Relaxed structures: Hg2AsI

Films of Hg2AsI with (11-20) faces were cut to different thicknesses. Each has the bulk's composition, and bare surfaces. Indices refer to the conventional cell of the ordered crystal (R3m). The in-plane lattice was held at the bulk's, and all atoms relaxed.

The (11-20) surface of Hg2AsI (R3m), 6.7 Å film, relaxed in PBEsol (VASP):
12
Lattice="8.0508 0.0004 0 -2.5161 7.3776 0 0 0 17.499" pbc="T T F"
As 3.729 2.604 6.215
Hg 5.723 4.074 6.546
I -0.807 6.342 6.562
Hg 4.761 0.468 7.142
I 0.096 2.74 8.749
Hg 3.314 3.042 8.749
As 3.099 6.034 8.749
Hg 5.295 7.322 8.749
Hg 4.761 0.468 10.357
I -0.807 6.342 10.937
Hg 5.723 4.074 10.953
As 3.729 2.604 11.284

The (11-20) surface of Hg2AsI (R3m), 9.0 Å film, relaxed in PBEsol (VASP):
16
Lattice="8.0508 0.0004 0 -2.5161 7.3776 0 0 0 19.7485" pbc="T T F"
As 3.655 2.733 6.21
Hg 5.637 4.218 6.443
I -0.839 6.403 6.657
Hg 4.662 0.655 7.238
I 0.228 2.669 8.681
As 2.917 6.088 8.651
Hg 3.463 3.231 8.774
Hg 5.183 7.204 8.921
Hg 6.441 3.515 10.827
Hg 2.205 6.92 10.974
As 4.175 2.399 11.098
I -1.03 6.358 11.067
Hg 3.404 4.344 12.511
I 0.419 2.714 13.091
Hg 6.895 0.529 13.305
As 2.397 6.422 13.539
